Relaxed structures: Zn2GaAl3O8

One point defect at a time was put into Zn2GaAl3O8: Zn vacancy (site 1 of 2); Al-on-Zn antisite (site 2 of 2). The perfect cell has 28 atoms. Its lattice was held, and the atoms relaxed.

A neutral Zn vacancy (site 1 of 2) in Zn2GaAl3O8 (P1), 28-atom cell, spin-polarized, relaxed in PBEsol (VASP):
27
Lattice="-0.5922 3.0906 5.3191 0.5922 3.0906 -5.3191 -8.5646 -1.5453 -0.0562" pbc="T T T"
O -7.149 1.572 -3.505
Ga -5.113 1.545 -3.298
O -3.166 1.541 -2.978
Al -8.142 3.088 -2.697
O -5.298 3.086 -2.351
Zn -2.541 3.098 -2.044
O -0.601 3.098 -1.855
O -7.45 -0.012 -0.815
O -7.414 3.108 -0.841
Al -5.539 0.015 -0.62
Al -5.498 3.082 -0.614
O -3.599 0.113 -0.441
O -3.574 2.985 -0.431
Al -8.48 1.559 -0.031
Al -8.482 4.622 -0.038
O -5.639 1.55 0.237
O -5.5 4.641 0.204
Zn -2.846 1.539 0.591
O -0.926 1.543 0.793
O -0.819 4.637 0.802
O -7.778 1.517 1.843
Ga -5.791 1.544 2.044
O -3.785 1.544 2.283
Al -8.777 3.087 2.593
O -5.926 3.095 2.96
Zn -3.143 3.077 3.281
O -1.214 3.083 3.47

A neutral Al-on-Zn antisite (site 2 of 2) in Zn2GaAl3O8 (P1), 28-atom cell, relaxed in PBEsol (VASP):
28
Lattice="-0.5922 3.0906 5.3191 0.5922 3.0906 -5.3191 -8.5646 -1.5453 -0.0562" pbc="T T T"
O -7.222 1.546 -3.458
Ga -5.222 1.546 -3.286
O -3.112 1.647 -2.984
O -5.279 3.093 -2.341
Al -2.592 3.088 -2.064
O -0.773 3.087 -1.855
O -7.462 3.052 -0.85
O -7.435 0.037 -0.842
Al -5.458 0.003 -0.603
Al -5.561 3.087 -0.628
O -3.464 3.095 -0.498
O -3.563 -0.013 -0.368
Al -8.469 1.541 -0.039
Al -8.477 4.642 -0.047
O -5.535 1.563 0.224
O -5.598 4.619 0.216
Zn -2.842 1.541 0.561
Zn -2.831 4.631 0.573
O -0.894 1.549 0.786
O -0.89 4.634 0.788
O -7.77 1.547 1.819
Ga -5.79 1.547 2.03
O -3.691 1.445 2.338
Al -8.775 0.018 2.606
Al -8.764 3.075 2.615
O -5.829 3.091 2.976
Zn -3.145 3.093 3.278
O -1.181 3.094 3.47
